Relaxed structures: CuAgGe2N2O2

In CuAgGe2N2O2, every Ge atom was replaced by Si, Sn or Pb. Each began in the structure of CuAgGe2N2O2, and the atoms and the lattice relaxed within its symmetry.

CuAgGe2N2O2 (Pm), relaxed in HSE06:
{"group": "Pm", "cell": {"a": 5.355, "b": 3.077, "c": 6.925, "beta": 93.75}, "sites": [["Ag", "1a", 0.0378, 0, 0.9866], ["Cu", "1a", 0.5422, 0, 0.0081], ["Ge", "1b", 0.3586, 0.5, 0.6428], ["Ge", "1b", 0.8345, 0.5, 0.3589], ["N", "1a", 0.3222, 0, 0.7843], ["N", "1a", 0.7807, 0, 0.217], ["O", "1b", 0.1564, 0.5, 0.4337], ["O", "1b", 0.6683, 0.5, 0.5687]]}

CuAgSi2N2O2 (Pm), relaxed in PBEsol:
{"group": "Pm", "cell": {"a": 5.283, "b": 2.927, "c": 6.76, "beta": 93.45}, "sites": [["Ag", "1a", 0.0887, 0, 0.0003], ["Cu", "1a", 0.5886, 0, 0.9998], ["N", "1a", 0.3588, 0, 0.7797], ["N", "1a", 0.8181, 0, 0.2203], ["O", "1b", 0.0861, 0.5, 0.5014], ["O", "1b", 0.5859, 0.5, 0.4985], ["Si", "1b", 0.3482, 0.5, 0.6403], ["Si", "1b", 0.8265, 0.5, 0.3597]]}

CuAgSi2N2O2 (Pm), relaxed in HSE06:
{"group": "Pm", "cell": {"a": 5.304, "b": 2.93, "c": 6.764, "beta": 93.57}, "sites": [["Ag", "1a", 0.0878, 0, 0.0001], ["Cu", "1a", 0.5878, 0, 0.9999], ["N", "1a", 0.3587, 0, 0.7764], ["N", "1a", 0.8169, 0, 0.2236], ["O", "1b", 0.0873, 0.5, 0.5003], ["O", "1b", 0.5873, 0.5, 0.4997], ["Si", "1b", 0.3486, 0.5, 0.6384], ["Si", "1b", 0.8265, 0.5, 0.3616]]}

CuAgSn2N2O2 (Pm), relaxed in PBEsol:
{"group": "Pm", "cell": {"a": 5.386, "b": 3.427, "c": 7.302, "beta": 93.97}, "sites": [["Ag", "1a", 0.0194, 0, 0.9878], ["Cu", "1a", 0.5232, 0, 0.0059], ["N", "1a", 0.2984, 0, 0.8031], ["N", "1a", 0.7637, 0, 0.1962], ["O", "1b", 0.194, 0.5, 0.4102], ["O", "1b", 0.7111, 0.5, 0.5935], ["Sn", "1b", 0.36, 0.5, 0.6583], ["Sn", "1b", 0.8311, 0.5, 0.3451]]}

CuAgSn2N2O2 (Pm), relaxed in HSE06:
{"group": "Pm", "cell": {"a": 5.672, "b": 3.43, "c": 7.216, "beta": 93.79}, "sites": [["Ag", "1a", 0.0362, 0, 0.9894], ["Cu", "1a", 0.5394, 0, 0.0058], ["N", "1a", 0.3127, 0, 0.8051], ["N", "1a", 0.778, 0, 0.1949], ["O", "1b", 0.1672, 0.5, 0.4235], ["O", "1b", 0.6802, 0.5, 0.579], ["Sn", "1b", 0.3566, 0.5, 0.6578], ["Sn", "1b", 0.8306, 0.5, 0.3445]]}

CuAgPb2N2O2 (Pm), relaxed in PBEsol:
{"group": "Pm", "cell": {"a": 4.845, "b": 3.652, "c": 7.946, "beta": 94.1}, "sites": [["Ag", "1a", 0.0125, 0, 0.9927], ["Cu", "1a", 0.514, 0, 0.0038], ["N", "1a", 0.2917, 0, 0.8096], ["N", "1a", 0.7535, 0, 0.1893], ["O", "1b", 0.2464, 0.5, 0.3961], ["O", "1b", 0.771, 0.5, 0.6067], ["Pb", "1b", 0.3258, 0.5, 0.6585], ["Pb", "1b", 0.786, 0.5, 0.3434]]}

CuAgPb2N2O2 (Pm), relaxed in HSE06 (doubtful: it relaxed to a cell whose proportions differ from the given one's by over 8%):
{"group": "Pm", "cell": {"a": 5.63, "b": 3.59, "c": 7.479, "beta": 94.38}, "sites": [["Ag", "1a", 0.0297, 0, 0.9911], ["Cu", "1a", 0.5317, 0, 0.0041], ["N", "1a", 0.3022, 0, 0.8126], ["N", "1a", 0.7722, 0, 0.1857], ["O", "1b", 0.1871, 0.5, 0.4073], ["O", "1b", 0.7059, 0.5, 0.596], ["Pb", "1b", 0.3518, 0.5, 0.661], ["Pb", "1b", 0.8201, 0.5, 0.3422]]}

CuAgSn2N2O2 (Pm), held on the lattice of CuAgGe2N2O2, relaxed in r2SCAN:
{"group": "Pm", "cell": {"a": 5.247, "b": 3.065, "c": 6.959, "beta": 94.18}, "sites": [["Ag", "1a", 0.9382, 0, 0.9451], ["Cu", "1a", 0.4601, 0, 0.0313], ["N", "1a", 0.2716, 0, 0.797], ["N", "1a", 0.7355, 0, 0.207], ["O", "1b", 0.2499, 0.5, 0.385], ["O", "1b", 0.7711, 0.5, 0.6253], ["Sn", "1b", 0.3995, 0.5, 0.6527], ["Sn", "1b", 0.8749, 0.5, 0.3567]]}

CuAgSn2N2O2 (Pm), held on the lattice of CuAgGe2N2O2, relaxed in PBEsol:
{"group": "Pm", "cell": {"a": 5.236, "b": 3.069, "c": 6.935, "beta": 93.76}, "sites": [["Ag", "1a", 0.9403, 0, 0.9487], ["Cu", "1a", 0.4574, 0, 0.0316], ["N", "1a", 0.2677, 0, 0.7989], ["N", "1a", 0.734, 0, 0.2039], ["O", "1b", 0.2536, 0.5, 0.3815], ["O", "1b", 0.7734, 0.5, 0.6276], ["Sn", "1b", 0.3985, 0.5, 0.6524], ["Sn", "1b", 0.8761, 0.5, 0.3556]]}

CuAgSn2N2O2 (Pm), held on the lattice of CuAgGe2N2O2, relaxed in HSE06:
{"group": "Pm", "cell": {"a": 5.355, "b": 3.077, "c": 6.925, "beta": 93.75}, "sites": [["Ag", "1a", 0.9498, 0, 0.9468], ["Cu", "1a", 0.4722, 0, 0.0308], ["N", "1a", 0.2782, 0, 0.7992], ["N", "1a", 0.7441, 0, 0.2056], ["O", "1b", 0.2363, 0.5, 0.3895], ["O", "1b", 0.755, 0.5, 0.6199], ["Sn", "1b", 0.3937, 0.5, 0.6521], ["Sn", "1b", 0.8715, 0.5, 0.3562]]}
